Computed properties of Sn2LaTaO6 (R-3)

Sn2LaTaO6 was modelled from Ba2LaTaO6 (R-3) by replacing Ba by Sn.

How was it computed?
The geometry is from PBE (VASP, 520 eV cutoff) under symmetry constraints. Single-point runs followed with the hybrid HSE06@PBE (GPAW). Values from the machine-learned potential MACE-MPA-0+D3(BJ) follow a separate relaxation.

Computing times, on virtual CPUs of a shared server
Method | k-points | One run
PBE (VASP) | 6×6×6 | not given
HSE06@PBE (GPAW) | 3×3×3 | 3.3 min on 4 CPUs
MACE-MPA-0+D3(BJ) | n/a | under 1 s on 1 CPU
One run is the wall time to compute the 10-atom cell from scratch, at fixed geometry with those k-points, plus any analysis of its bands, orbitals and charges, which differs between methods.

A machine-learned potential finds that this structure, once disturbed, distorts and gains at least 38 meV per atom. The HSE06@PBE k-mesh misses a band edge, which was reached by a step of 0.86 eV along the PBE bands.

Where are the atoms?
The crystal is trigonal (R-3). Its primitive cell in extended XYZ format, in Å:
10
Lattice="0 -3.6511 4.563 3.1619 1.8255 4.563 -3.1619 1.8255 4.563" pbc="T T T"
O -0.513 -1.483 5.575
O -1.028 1.186 5.575
O 1.541 0.297 5.575
O 0.513 1.483 8.113
O -1.541 -0.297 8.113
O 1.028 -1.186 8.113
Sn 0 0 9.843
Sn 0 0 3.846
La 0 0 0
Ta 0 0 6.844

What does the calculation predict?
Property | Method and value
Band gap (eV) | PBE gives 2.47, HSE06@PBE gives 3.73
Formation energy (eV/atom) | PBE gives −2.310, MACE-MPA-0+D3(BJ) gives −2.511
Volume per atom (Å³) | PBE gives 15.80, MACE-MPA-0+D3(BJ) gives 15.52
Bulk modulus (GPa) | MACE-MPA-0+D3(BJ) gives 79

In PBE the gap is indirect; the valence edge is mainly O p and Sn s.

What is known of its stability?
At 0 K, MACE-MPA-0+D3(BJ) finds it unstable, with imaginary vibration at the zone centre (down to 71i cm⁻¹).